Relaxed structures: NbMo2ReS8

Sheets with different numbers of layers were taken from layered NbMo2ReS8, stacked as in the bulk. Each sheet stands free in vacuum, and its atoms and in-plane lattice relaxed.

A sheet of NbMo2ReS8 (Pm), 1 layer, relaxed in PBE+D3(BJ) (VASP):
12
Lattice="3.1685 0 0 0 10.9658 0 0 0 16.1937" pbc="T T F"
S 1.584 0.976 6.493
S 1.584 6.383 6.531
S 0 9.11 6.516
S 0 3.643 6.551
Nb 0 0.009 8.096
Re 1.584 2.752 8.096
Mo 0 5.468 8.096
Mo 1.584 8.203 8.096
S 0 3.643 9.642
S 1.584 0.976 9.7
S 1.584 6.383 9.662
S 0 9.11 9.677

A sheet of NbMo2ReS8 (Pm), 2 layers, relaxed in PBE+D3(BJ) (VASP):
24
Lattice="3.1679 0 0 0 10.9627 0 0 0 22.1895" pbc="T T F"
S 1.584 0.98 6.472
S 0 3.642 6.543
S 1.584 6.374 6.518
S 0 9.104 6.493
Nb 0 0.008 8.072
Re 1.584 2.749 8.086
Mo 0 5.465 8.089
Mo 1.584 8.2 8.075
S 0 3.637 9.634
S 1.584 6.388 9.645
S 0 9.108 9.65
S 1.584 0.965 9.674
S 0 1.78 12.545
S 1.584 4.597 12.516
S 1.584 10.023 12.537
S 0 7.272 12.552
Mo 1.584 0.871 14.115
Nb 0 3.641 14.121
Re 1.584 6.385 14.102
Mo 0 9.1 14.096
S 0 7.278 15.644
S 0 1.774 15.699
S 1.584 4.617 15.718
S 1.584 10.006 15.668
